Crystal record: WSnTe2Se2 (P-1)

This crystal was built from WSnTe4 (Imma; itself made from SnS2 by substitution) by replacing 50% of the Te by Se in an ordered pattern.

r2SCAN: meta-GGA DFT (VASP), gave the structure
PBEsol: plane-wave DFT (GPAW), relaxed for itself
PET-OMAD-S: machine-learned potential, relaxed for itself
LDA: plane-wave DFT (VASP), at the r2SCAN geometry

Computing times, on virtual CPUs of a shared Intel Xeon server
Method | k-points | One run
r2SCAN (VASP) | 6×6×6 | not given
r2SCAN (GPAW) | 6×6×6 | 21 min on 8 CPUs
PBEsol (GPAW) | 6×6×6 | 8.7 min on 8 CPUs
LDA (VASP) | 6×6×6 | not given
LAK (VASP) | 6×6×6 | not given
PET-OMAD-S | n/a | under 1 s on 1 CPU
One run is the wall time to compute the 12-atom cell from scratch, at fixed geometry with those k-points, plus any analysis of its bands, orbitals and charges, which differs between methods.

A machine-learned potential finds that this structure, once disturbed, distorts and gains at least 17 meV per atom. The density of states is a broadened average over interpolated bands, and can be 20% or more from the value at the Fermi level itself.

The crystal is triclinic (P-1). Its primitive cell in extended XYZ format, in Å:
12
Lattice="-3.394 4.2757 5.8841 3.6603 -4.0599 5.88 3.4768 4.126 -5.7187" pbc="T T T"
Sn 0.133 0.108 5.882
Sn 3.569 0.033 0.081
Te 1.462 2.151 -0.164
Te 3.5 4.174 -2.802
Te 2.282 2.191 6.209
Te 0.243 0.168 8.847
Se 0.138 4.522 3.172
Se 1.958 -1.998 5.439
Se 3.605 -0.18 2.874
Se 1.786 6.34 0.607
W 1.83 -2.03 2.94
W 1.738 2.063 -2.859

Formation energy (eV/atom): r2SCAN gives −0.176, PBEsol gives −0.145, PET-OMAD-S gives −0.131
Volume per atom (Å³): r2SCAN gives 29.36, PBEsol gives 27.99, PET-OMAD-S gives 28.15
Bulk modulus (GPa): PET-OMAD-S gives 27
Density of states within 0.4 eV of E_F (states/eV per atom): r2SCAN gives 0.45, PBEsol gives 0.48, LDA gives 0.51

It has no band gap in r2SCAN.

At 0 K, PET-OMAD-S finds it unstable, with imaginary vibration at the zone centre (down to 80i cm⁻¹).